Relaxed structures: HfS2

Sheets with different numbers of (0001) layers were taken from layered HfS2, stacked as in the bulk. Each sheet stands free in vacuum, and its atoms and in-plane lattice relaxed.

HfS2 (R-3m), relaxed in r2SCAN+rVV10 (VASP):
{"group": "R-3m", "cell": {"a": 3.627, "c": 17.982}, "sites": [["Hf", "3a", 0, 0, 0], ["S", "6c", 0, 0, 0.2536]]}

HfS2 (R-3m), relaxed in optB88-vdW (CP2K):
{"group": "R-3m", "cell": {"a": 3.622, "c": 17.642}, "sites": [["Hf", "3a", 0, 0, 0], ["S", "6c", 0, 0, 0.2516]]}

A sheet of HfS2 (R-3m), 1 layer, relaxed in HSE06+D3 (VASP):
3
Lattice="3.6209 0 0 -1.8105 3.1358 0 0 0 15.9041" pbc="T T F"
S 1.81 1.045 6.518
Hf 0 0 7.952
S 0 2.091 9.387

A sheet of HfS2 (R-3m), 1 layer, relaxed in rVV10 (Quantum ESPRESSO):
3
Lattice="3.6658 0 0 -1.8329 3.1747 0 0 0 15.9041" pbc="T T F"
S 1.833 1.058 6.5
Hf 0 0 7.952
S 0 2.116 9.404

A sheet of HfS2 (R-3m), 1 layer, relaxed in r2SCAN+D3(BJ) (our DFT code):
3
Lattice="3.6369 0 0 -1.8184 3.1496 0 0 0 15.9041" pbc="T T F"
S 1.818 1.05 6.517
Hf 0 0 7.952
S 0 2.1 9.388

A sheet of HfS2 (R-3m), 1 layer, relaxed in LDA (our DFT code):
3
Lattice="3.5665 0 0 -1.7832 3.0887 0 0 0 15.9041" pbc="T T F"
S 1.783 1.03 6.515
Hf 0 0 7.952
S 0 2.059 9.39

A sheet of HfS2 (R-3m), 1 layer, relaxed in r2SCAN+rVV10 (VASP):
3
Lattice="3.6265 0 0 -1.8132 3.1406 0 0 0 15.9041" pbc="T T F"
S 1.813 1.047 6.518
Hf 0 0 7.952
S 0 2.094 9.387

A sheet of HfS2 (R-3m), 1 layer, relaxed in optB88-vdW (CP2K):
3
Lattice="3.6179 0 0 -1.8089 3.1332 0 0 0 15.9041" pbc="T T F"
S 1.809 1.044 6.506
Hf 0 0 7.952
S 0 2.089 9.398

A sheet of HfS2 (R-3m), 2 layers, relaxed in HSE06+D3 (VASP):
6
Lattice="3.6194 0 0 -1.8097 3.1345 0 0 0 21.875" pbc="T T F"
S 1.81 1.045 6.401
Hf 0 0 7.836
S 0 2.09 9.269
S 0 0 12.606
Hf 0 2.09 14.039
S 1.81 1.045 15.474

A sheet of HfS2 (R-3m), 2 layers, relaxed in rVV10 (Quantum ESPRESSO):
6
Lattice="3.6662 0 0 -1.8331 3.175 0 0 0 21.875" pbc="T T F"
S 1.833 1.058 6.492
Hf 0 0 7.944
S 0 2.117 9.396
S 0 0 12.479
Hf 0 2.117 13.931
S 1.833 1.058 15.383

A sheet of HfS2 (R-3m), 2 layers, relaxed in r2SCAN+D3(BJ) (our DFT code):
6
Lattice="3.635 0 0 -1.8175 3.148 0 0 0 21.875" pbc="T T F"
S 1.817 1.049 6.493
Hf 0 0 7.929
S 0 2.099 9.363
S 0 0 12.512
Hf 0 2.099 13.947
S 1.817 1.049 15.382

A sheet of HfS2 (R-3m), 2 layers, relaxed in LDA (our DFT code):
6
Lattice="3.5663 0 0 -1.7831 3.0885 0 0 0 21.875" pbc="T T F"
S 1.783 1.029 6.566
Hf 0 0 8.003
S 0 2.059 9.443
S 0 0 12.432
Hf 0 2.059 13.872
S 1.783 1.029 15.309

A sheet of HfS2 (R-3m), 2 layers, relaxed in r2SCAN+rVV10 (VASP):
6
Lattice="3.6263 0 0 -1.8132 3.1405 0 0 0 21.875" pbc="T T F"
S 1.813 1.047 6.488
Hf 0 0 7.922
S 0 2.094 9.356
S 0 0 12.519
Hf 0 2.094 13.953
S 1.813 1.047 15.388

A sheet of HfS2 (R-3m), 2 layers, relaxed in optB88-vdW (CP2K):
6
Lattice="3.6177 0 0 -1.8089 3.133 0 0 0 21.875" pbc="T T F"
S 1.809 1.044 6.503
Hf 0 0 7.951
S 0 2.089 9.401
S 0 0 12.474
Hf 0 2.089 13.924
S 1.809 1.044 15.372

A sheet of HfS2 (R-3m), 3 layers, relaxed in HSE06+D3 (VASP):
9
Lattice="3.6186 0 0 -1.8093 3.1338 0 0 0 27.8459" pbc="T T F"
S 1.809 1.045 6.296
Hf 0 0 7.732
S 0 2.089 9.164
S 0 0 12.491
Hf 0 2.089 13.923
S 1.809 1.045 15.355
S 0 2.089 18.681
Hf 1.809 1.045 20.114
S 0 0 21.549

A sheet of HfS2 (R-3m), 3 layers, relaxed in rVV10 (Quantum ESPRESSO):
9
Lattice="3.6664 0 0 -1.8332 3.1752 0 0 0 27.8459" pbc="T T F"
S 1.833 1.058 6.499
Hf 0 0 7.95
S 0 2.117 9.402
S 0 0 12.472
Hf 0 2.117 13.923
S 1.833 1.058 15.374
S 0 2.117 18.444
Hf 1.833 1.058 19.896
S 0 0 21.347

A sheet of HfS2 (R-3m), 3 layers, relaxed in r2SCAN+D3(BJ) (our DFT code):
9
Lattice="3.6344 0 0 -1.8172 3.1475 0 0 0 27.8459" pbc="T T F"
S 1.817 1.049 6.478
Hf 0 0 7.914
S 0 2.098 9.348
S 0 0 12.49
Hf 0 2.098 13.923
S 1.817 1.049 15.356
S 0 2.098 18.498
Hf 1.817 1.049 19.932
S 0 0 21.368

A sheet of HfS2 (R-3m), 3 layers, relaxed in LDA (our DFT code):
9
Lattice="3.5664 0 0 -1.7832 3.0886 0 0 0 27.8459" pbc="T T F"
S 1.783 1.03 6.619
Hf 0 0 8.056
S 0 2.059 9.496
S 0 0 12.483
Hf 0 2.059 13.923
S 1.783 1.03 15.362
S 0 2.059 18.35
Hf 1.783 1.03 19.79
S 0 0 21.227

A sheet of HfS2 (R-3m), 3 layers, relaxed in r2SCAN+rVV10 (VASP):
9
Lattice="3.6262 0 0 -1.8131 3.1404 0 0 0 27.8459" pbc="T T F"
S 1.813 1.047 6.461
Hf 0 0 7.896
S 0 2.094 9.33
S 0 0 12.489
Hf 0 2.094 13.923
S 1.813 1.047 15.357
S 0 2.094 18.516
Hf 1.813 1.047 19.95
S 0 0 21.385

A sheet of HfS2 (R-3m), 3 layers, relaxed in optB88-vdW (CP2K):
9
Lattice="3.6197 0 0 -1.8098 3.1347 0 0 0 27.8459" pbc="T T F"
S 1.81 1.045 6.542
Hf 0 0 7.988
S 0 2.09 9.433
S 0 0 12.478
Hf 0 2.09 13.923
S 1.81 1.045 15.368
S 0 2.09 18.413
Hf 1.81 1.045 19.858
S 0 0 21.304
